Relaxed structures: C4H4GaI3N2

Biaxial strain was applied to C4H4GaI3N2 in the (001) plane. Positive strain is tensile. The atoms and the rest of the lattice relaxed, so that the only stress is the imposed one.

C4H4GaI3N2 (P-1), -1.6% biaxial strain in the (001) plane, relaxed in r2SCAN+D3(BJ):
{"group": "P-1", "cell": {"a": 7.081, "b": 9.215, "c": 9.511, "alpha": 61.36, "beta": 79.88, "gamma": 87.91}, "sites": [["C", "2i", 0.0906, 0.6612, 0.0917], ["C", "2i", 0.1256, 0.8311, 0.9988], ["C", "2i", 0.3012, 0.6556, 0.2527], ["C", "2i", 0.3317, 0.8261, 0.1587], ["Ga", "2i", 0.1341, 0.3243, 0.3441], ["H", "2i", 0.0103, 0.4054, 0.9329], ["H", "2i", 0.0539, 0.9004, 0.8961], ["H", "2i", 0.3718, 0.5839, 0.3554], ["H", "2i", 0.4288, 0.892, 0.1874], ["I", "2i", 0.2183, 0.7286, 0.6348], ["I", "2i", 0.2334, 0.2371, 0.6142], ["I", "2i", 0.3398, 0.2409, 0.152], ["N", "2i", 0.1799, 0.5747, 0.2179], ["N", "2i", 0.2456, 0.914, 0.0316]]}

C4H4GaI3N2 (P-1), -1.6% biaxial strain in the (001) plane, relaxed in rVV10:
{"group": "P-1", "cell": {"a": 7.038, "b": 9.153, "c": 9.469, "alpha": 61.58, "beta": 80.23, "gamma": 89.12}, "sites": [["C", "2i", 0.0821, 0.6583, 0.0933], ["C", "2i", 0.1187, 0.8304, 0.9975], ["C", "2i", 0.2994, 0.6585, 0.2517], ["C", "2i", 0.3307, 0.8311, 0.1554], ["Ga", "2i", 0.1323, 0.3155, 0.3493], ["H", "2i", 0.0226, 0.4114, 0.9287], ["H", "2i", 0.045, 0.8983, 0.8947], ["H", "2i", 0.3725, 0.5883, 0.3544], ["H", "2i", 0.4305, 0.9001, 0.1825], ["I", "2i", 0.2281, 0.7475, 0.6242], ["I", "2i", 0.2376, 0.2363, 0.6212], ["I", "2i", 0.3476, 0.2427, 0.147], ["N", "2i", 0.1747, 0.5734, 0.2191], ["N", "2i", 0.2427, 0.9176, 0.0275]]}

C4H4GaI3N2 (P-1), -0.8% biaxial strain in the (001) plane, relaxed in r2SCAN+D3(BJ):
{"group": "P-1", "cell": {"a": 7.139, "b": 9.29, "c": 9.478, "alpha": 61.17, "beta": 79.78, "gamma": 87.91}, "sites": [["C", "2i", 0.0926, 0.6638, 0.089], ["C", "2i", 0.127, 0.8328, 0.9968], ["C", "2i", 0.3011, 0.6564, 0.2513], ["C", "2i", 0.3309, 0.826, 0.1581], ["Ga", "2i", 0.135, 0.3276, 0.3418], ["H", "2i", 0.0074, 0.4017, 0.9363], ["H", "2i", 0.056, 0.9026, 0.8938], ["H", "2i", 0.3712, 0.5843, 0.3543], ["H", "2i", 0.4269, 0.8908, 0.1877], ["I", "2i", 0.2152, 0.7239, 0.6372], ["I", "2i", 0.2335, 0.239, 0.6134], ["I", "2i", 0.3398, 0.2433, 0.1505], ["N", "2i", 0.1811, 0.5767, 0.2156], ["N", "2i", 0.2455, 0.9145, 0.0307]]}

C4H4GaI3N2 (P-1), -0.8% biaxial strain in the (001) plane, relaxed in rVV10:
{"group": "P-1", "cell": {"a": 7.095, "b": 9.227, "c": 9.414, "alpha": 61.36, "beta": 80.05, "gamma": 89.12}, "sites": [["C", "2i", 0.0836, 0.6597, 0.092], ["C", "2i", 0.1183, 0.8311, 0.9971], ["C", "2i", 0.2982, 0.6587, 0.2521], ["C", "2i", 0.3277, 0.8307, 0.1566], ["Ga", "2i", 0.1346, 0.3177, 0.3478], ["H", "2i", 0.0195, 0.4093, 0.9309], ["H", "2i", 0.0449, 0.8993, 0.894], ["H", "2i", 0.3708, 0.5883, 0.3551], ["H", "2i", 0.4254, 0.899, 0.185], ["I", "2i", 0.2234, 0.7459, 0.6255], ["I", "2i", 0.2403, 0.2367, 0.6214], ["I", "2i", 0.3482, 0.2448, 0.1445], ["N", "2i", 0.1757, 0.5744, 0.2182], ["N", "2i", 0.2401, 0.9175, 0.0283]]}

C4H4GaI3N2 (P-1), +0.8% biaxial strain in the (001) plane, relaxed in r2SCAN+D3(BJ):
{"group": "P-1", "cell": {"a": 7.253, "b": 9.422, "c": 9.44, "alpha": 60.7, "beta": 87.92, "gamma": 79.47}, "sites": [["C", "2i", 0.0936, 0.0876, 0.665], ["C", "2i", 0.1252, 0.9964, 0.8327], ["C", "2i", 0.2994, 0.2505, 0.6562], ["C", "2i", 0.3264, 0.1582, 0.8244], ["Ga", "2i", 0.1389, 0.3398, 0.3307], ["H", "2i", 0.004, 0.9383, 0.3994], ["H", "2i", 0.0541, 0.8935, 0.9026], ["H", "2i", 0.3694, 0.3535, 0.584], ["H", "2i", 0.4201, 0.1887, 0.8881], ["I", "2i", 0.2065, 0.636, 0.723], ["I", "2i", 0.2374, 0.6134, 0.2403], ["I", "2i", 0.3408, 0.1472, 0.2477], ["N", "2i", 0.182, 0.2141, 0.5778], ["N", "2i", 0.241, 0.031, 0.9129]]}

C4H4GaI3N2 (P-1), +0.8% biaxial strain in the (001) plane, relaxed in rVV10:
{"group": "P-1", "cell": {"a": 7.208, "b": 9.335, "c": 9.376, "alpha": 60.96, "beta": 89.13, "gamma": 79.72}, "sites": [["C", "2i", 0.0858, 0.0901, 0.6623], ["C", "2i", 0.1186, 0.9966, 0.8322], ["C", "2i", 0.2971, 0.252, 0.6581], ["C", "2i", 0.3246, 0.1582, 0.8285], ["Ga", "2i", 0.1366, 0.3452, 0.3217], ["H", "2i", 0.0152, 0.9341, 0.4048], ["H", "2i", 0.0458, 0.8933, 0.901], ["H", "2i", 0.3691, 0.3552, 0.587], ["H", "2i", 0.4198, 0.1882, 0.895], ["I", "2i", 0.2171, 0.6283, 0.7403], ["I", "2i", 0.2427, 0.6215, 0.2374], ["I", "2i", 0.3472, 0.1418, 0.2474], ["N", "2i", 0.1771, 0.2166, 0.5761], ["N", "2i", 0.2377, 0.0295, 0.9162]]}

C4H4GaI3N2 (P-1), +1.6% biaxial strain in the (001) plane, relaxed in r2SCAN+D3(BJ):
{"group": "P-1", "cell": {"a": 7.311, "b": 9.385, "c": 9.514, "alpha": 60.45, "beta": 81.55, "gamma": 79.31}, "sites": [["C", "2i", 0.0935, 0.7529, 0.3337], ["C", "2i", 0.124, 0.8285, 0.1668], ["C", "2i", 0.2982, 0.9064, 0.3431], ["C", "2i", 0.3241, 0.9817, 0.1756], ["Ga", "2i", 0.1406, 0.6718, 0.667], ["H", "2i", 0.0034, 0.3369, 0.6024], ["H", "2i", 0.053, 0.7954, 0.0969], ["H", "2i", 0.3684, 0.9372, 0.4152], ["H", "2i", 0.4167, 0.0755, 0.1124], ["I", "2i", 0.2025, 0.357, 0.2783], ["I", "2i", 0.2399, 0.8551, 0.7583], ["I", "2i", 0.341, 0.396, 0.7493], ["N", "2i", 0.182, 0.7921, 0.4209], ["N", "2i", 0.2386, 0.9428, 0.0871]]}

C4H4GaI3N2 (P-1), +1.6% biaxial strain in the (001) plane, relaxed in rVV10:
{"group": "P-1", "cell": {"a": 7.266, "b": 9.3, "c": 9.45, "alpha": 60.72, "beta": 89.14, "gamma": 79.61}, "sites": [["C", "2i", 0.0863, 0.0889, 0.6641], ["C", "2i", 0.1178, 0.9962, 0.8333], ["C", "2i", 0.2968, 0.251, 0.6585], ["C", "2i", 0.3229, 0.1581, 0.8282], ["Ga", "2i", 0.1385, 0.3434, 0.3242], ["H", "2i", 0.014, 0.9357, 0.4021], ["H", "2i", 0.0447, 0.8931, 0.9024], ["H", "2i", 0.369, 0.3541, 0.5871], ["H", "2i", 0.4171, 0.1887, 0.8938], ["I", "2i", 0.2126, 0.6292, 0.7384], ["I", "2i", 0.2451, 0.6208, 0.2386], ["I", "2i", 0.3476, 0.1398, 0.2498], ["N", "2i", 0.1778, 0.2151, 0.5775], ["N", "2i", 0.2357, 0.0297, 0.9162]]}

C4H4GaI3N2 (P-1), +1.6% biaxial strain in the (001) plane, other dimensions held, relaxed in r2SCAN+D3(BJ):
{"group": "P-1", "cell": {"a": 7.312, "b": 9.476, "c": 9.515, "alpha": 60.53, "beta": 87.91, "gamma": 79.47}, "sites": [["C", "2i", 0.0949, 0.0872, 0.6657], ["C", "2i", 0.126, 0.9965, 0.8324], ["C", "2i", 0.2986, 0.2498, 0.6562], ["C", "2i", 0.3252, 0.1581, 0.8235], ["Ga", "2i", 0.1397, 0.3385, 0.3326], ["H", "2i", 0.0015, 0.9391, 0.3981], ["H", "2i", 0.0556, 0.894, 0.9022], ["H", "2i", 0.3679, 0.3524, 0.5842], ["H", "2i", 0.4178, 0.1887, 0.8864], ["I", "2i", 0.2034, 0.6371, 0.7201], ["I", "2i", 0.2373, 0.6113, 0.2415], ["I", "2i", 0.3398, 0.1474, 0.2497], ["N", "2i", 0.1825, 0.2132, 0.5786], ["N", "2i", 0.2406, 0.0313, 0.9118]]}

C4H4GaI3N2 (P-1), +1.6% biaxial strain in the (001) plane, other dimensions held, relaxed in rVV10:
{"group": "P-1", "cell": {"a": 7.267, "b": 9.413, "c": 9.45, "alpha": 60.75, "beta": 89.12, "gamma": 79.8}, "sites": [["C", "2i", 0.0881, 0.0893, 0.6638], ["C", "2i", 0.1211, 0.9963, 0.8327], ["C", "2i", 0.2983, 0.25, 0.6585], ["C", "2i", 0.3262, 0.1565, 0.828], ["Ga", "2i", 0.1367, 0.3441, 0.3241], ["H", "2i", 0.0123, 0.9348, 0.4024], ["H", "2i", 0.0488, 0.8936, 0.9016], ["H", "2i", 0.3697, 0.3527, 0.5874], ["H", "2i", 0.4215, 0.186, 0.8935], ["I", "2i", 0.2145, 0.63, 0.736], ["I", "2i", 0.2409, 0.6196, 0.2395], ["I", "2i", 0.3442, 0.1442, 0.2475], ["N", "2i", 0.1787, 0.215, 0.5775], ["N", "2i", 0.2398, 0.0288, 0.9157]]}
